Relaxed structures: TaNbO4

In TaNbO4, every Nb atom was replaced by V, W or Ir. Each began in the structure of TaNbO4, and the atoms and the lattice relaxed within its symmetry.

TaVO4 (Pmn21), spin-polarized, relaxed in r2SCAN (VASP):
{"group": "Pmn2_1", "cell": {"a": 3.07, "b": 9.374, "c": 4.673}, "sites": [["O", "2a", 0, 0.2771, 0.7022], ["O", "2a", 0, 0.4734, 0.2993], ["O", "2a", 0, 0.78, 0.701], ["O", "2a", 0, 0.973, 0.3119], ["Ta", "2a", 0, 0.1406, 0.9866], ["V", "2a", 0, 0.6049, 0.999]]}

TaWO4 (Pmn21), relaxed in r2SCAN (VASP):
{"group": "Pmn2_1", "cell": {"a": 2.773, "b": 9.953, "c": 4.978}, "sites": [["O", "2a", 0, 0.2673, 0.7161], ["O", "2a", 0, 0.484, 0.2785], ["O", "2a", 0, 0.765, 0.7176], ["O", "2a", 0, 0.9835, 0.2855], ["Ta", "2a", 0, 0.1265, 0.0004], ["W", "2a", 0, 0.623, 0.0019]]}

TaIrO4 (Pmn21), relaxed in r2SCAN (VASP):
{"group": "Pmn2_1", "cell": {"a": 3.131, "b": 9.451, "c": 4.633}, "sites": [["Ir", "2a", 0, 0.617, 0.002], ["O", "2a", 0, 0.2834, 0.7193], ["O", "2a", 0, 0.4549, 0.2742], ["O", "2a", 0, 0.7885, 0.71], ["O", "2a", 0, 0.9677, 0.3003], ["Ta", "2a", 0, 0.1374, 0.9942]]}

TaIrO4 (Pmn21), relaxed in PBEsol (VASP):
{"group": "Pmn2_1", "cell": {"a": 3.102, "b": 9.43, "c": 4.616}, "sites": [["Ir", "2a", 0, 0.6174, 0.0017], ["O", "2a", 0, 0.2833, 0.7083], ["O", "2a", 0, 0.4659, 0.2933], ["O", "2a", 0, 0.7809, 0.7081], ["O", "2a", 0, 0.9702, 0.2955], ["Ta", "2a", 0, 0.1357, 0.9931]]}

TaVO4 (Pmn21), held on the lattice of TaNbO4, spin-polarized, relaxed in r2SCAN (VASP):
{"group": "Pmn2_1", "cell": {"a": 2.906, "b": 9.901, "c": 4.933}, "sites": [["O", "2a", 0, 0.2768, 0.7057], ["O", "2a", 0, 0.4772, 0.3093], ["O", "2a", 0, 0.7823, 0.692], ["O", "2a", 0, 0.9705, 0.308], ["Ta", "2a", 0, 0.1425, 0.9704], ["V", "2a", 0, 0.6019, 0.0145]]}
